CrMo5Si2 (P-4m2)

This crystal was modelled from Cr3Si (Pm-3n) by replacing 83.3% of the Cr by Mo in an ordered pattern.

Method
The geometry is from PBE (VASP, 500 eV cutoff) under symmetry constraints. Values from the machine-learned potential MACE-MPA-0 follow a separate relaxation.

Computing times, on virtual CPUs of a shared server
Method | k-points | One run
PBE (VASP) | 8×8×8 | 2.3 min on 2 CPUs
r2SCAN (VASP) | 8×8×8 | 3.5 min on 4 CPUs
MACE-MPA-0 | n/a | under 1 s on 1 CPU
One run is the wall time to compute the 8-atom cell from scratch, at fixed geometry with those k-points, plus any analysis of its bands, orbitals and charges, which differs between methods.

The density of states is a broadened average over interpolated bands, and can be 20% or more from the value at the Fermi level itself. The properties listed below are for a state with no moment on Cr.

Structure
{"space_group": "P-4m2 (No. 115)", "abc_angstrom": [4.885, 4.885, 4.795], "angles": [90, 90, 90], "sites": [["Si", "2g", 0, 0.5, 0.2441], ["Mo", "4k", 0.5, 0.2485, 0.2502], ["Mo", "1d", 0, 0, 0.5], ["Cr", "1a", 0, 0, 0]]}

Properties
Method | Formation energy (eV/atom) | Volume per atom (Å³) | Bulk modulus (GPa) | Density of states within 0.4 eV of E_F (states/eV per atom)
PBE | −0.291 | 14.31 | n/a | 0.56
MACE-MPA-0 | −0.291 | 14.54 | 269 | n/a

It has no band gap in PBE, and the states at the Fermi level are mainly Mo d and Cr d.

Stability
At 0 K, MACE-MPA-0 finds no imaginary vibration in a supercell of 64 atoms. Its PBE energy of mixing from Cr3Si and Mo3Si in the Pm-3n structure is +31 meV/atom.